CdSc2SnO6 (R3)

CdSc2SnO6 was built from MgSc2SnO6 (R3) by replacing Mg by Cd.

Method
PBEsol: plane-wave DFT (VASP), gave the structure
G0W0@r2SCAN: many-body GW (VASP), at the PBEsol geometry
SevenNet-l3i5: machine-learned potential, relaxed for itself

Computing times, on virtual CPUs of a shared Intel Xeon server
Method | k-points | One run
PBEsol (VASP) | 6×6×6 | 3.1 min on 1 CPU
r2SCAN (VASP) | 6×6×6 | 3.9 min on 6 CPUs
MS-B86bl (VASP) | 6×6×6 | 9.4 min on 2 CPUs
DD-RSH-CAM (VASP) | 4×4×4 | 23 min on 16 CPUs
HSE06 (VASP) | 3×3×3 | 5.5 min on 8 CPUs
G0W0@r2SCAN (VASP) | 3×3×3 | 20 min on 16 CPUs
QSGW (VASP) | 2×2×2 | 41 min on 8 CPUs
G0W0+BSE (VASP) | 5×5×5 | 13 min on 16 CPUs
SevenNet-l3i5 | n/a | under 1 s on 1 CPU
One run is the wall time to compute the 10-atom cell from scratch, at fixed geometry with those k-points, plus any analysis of its bands, orbitals and charges, which differs between methods. One run of DD-RSH-CAM (VASP) leaves out the run for its permittivity. Semilocal runs correct the energies, forces and stresses of HSE06 (VASP) for a coarse k-mesh, and a single run's time leaves them out. The time of a method with +BSE in its name includes its semilocal bands and screening, but not the run whose gap it borrows.

The G0W0@r2SCAN k-mesh misses a band edge, which was reached by a step of 0.19 eV along the PBEsol bands.

Structure
The crystal is trigonal (R3). Its primitive cell in JSON:
{"lattice_angstrom": [[2.7089, 1.564, 4.8336], [-2.7089, 1.564, 4.8336], [0.0, -3.128, 4.8336]], "species": ["O", "O", "O", "O", "O", "O", "Cd", "Sc", "Sc", "Sn"], "fractional": [[0.0915, 0.6596, 0.4321], [0.6596, 0.4321, 0.0915], [0.4321, 0.0915, 0.6596], [0.2037, 0.5714, 0.8907], [0.5714, 0.8907, 0.2037], [0.8907, 0.2037, 0.5714], [0.0131, 0.0131, 0.0131], [0.7932, 0.7932, 0.7932], [0.2875, 0.2875, 0.2875], [0.4955, 0.4955, 0.4955]]}

Stability
At 0 K, PBEsol finds no imaginary vibration at the zone centre.

Properties
Band gap (eV): PBEsol gives 2.62, G0W0@r2SCAN gives 4.41
Formation energy (eV/atom): PBEsol gives −2.550, SevenNet-l3i5 gives −2.448
Volume per atom (Å³): PBEsol gives 12.29, SevenNet-l3i5 gives 12.72
Mean static permittivity: PBEsol gives 16.5

In PBEsol the gap is nearly direct; the valence edge is mainly O p; the conduction edge is mainly O p, O s and Sn s. QSGW tends to overestimate gaps. The self-consistent QSGW in the program VASP gives a band gap of 5.37 eV. Excitons were added by the Bethe-Salpeter equation (G0W0+BSE, in VASP), on PBEsol bands moved rigidly to the gap of G0W0@r2SCAN. The equation's k-mesh and limited bands can put its refractive index 5% off, or 10% near the absorption edge. Too narrow a borrowed gap puts the excitons too low by as much, and an index too high. In G0W0+BSE, the mean refractive index at 589 nm is 2.19.